Computed properties of TaAlAs (C2)

This crystal was modelled from TaGaAs (C2; itself made from TaSi2 by substitution) by replacing Ga by Al.

PBEsol: plane-wave DFT (GPAW), gave the structure
PET-OMat-S: machine-learned potential, relaxed for itself

Computing times, on virtual CPUs of a shared server
Method | k-points | One run
PBEsol (GPAW) | 8×8×5 | 2.7 min on 4 CPUs
PET-OMat-S | n/a | under 1 s on 1 CPU
One run is the wall time to compute the 9-atom cell from scratch, at fixed geometry with those k-points, plus any analysis of its bands, orbitals and charges, which differs between methods.

The density of states is a broadened average over interpolated bands, and can be 20% or more from the value at the Fermi level itself.

Property | Method and value
Formation energy (eV/atom) | PBEsol gives −0.304, PET-OMat-S gives −0.239
Volume per atom (Å³) | PBEsol gives 15.97, PET-OMat-S gives 16.45
Bulk modulus (GPa) | PET-OMat-S gives 137
Density of states at E_F (states/eV per atom) | PBEsol gives 0.48

It has no band gap in PBEsol, and the states at the Fermi level are mainly Ta d.

At 0 K, PET-OMat-S finds no imaginary vibration in a supercell of 72 atoms.

data_TaAlAs
_symmetry_space_group_name_H-M 'C2'
_symmetry_Int_Tables_number 5
_cell_length_a 4.915
_cell_length_b 8.581
_cell_length_c 6.82
_cell_angle_alpha 90
_cell_angle_beta 91.31
_cell_angle_gamma 90
loop_
_atom_site_label
_atom_site_fract_x
_atom_site_fract_y
_atom_site_fract_z
Al1 0.2548 0.4136 0.6675
Al2 0 0.8475 0
As1 0.2474 0.0741 0.6596
As2 0 0.1765 0
Ta1 0 0.511 0
Ta2 0.2533 0.2447 0.334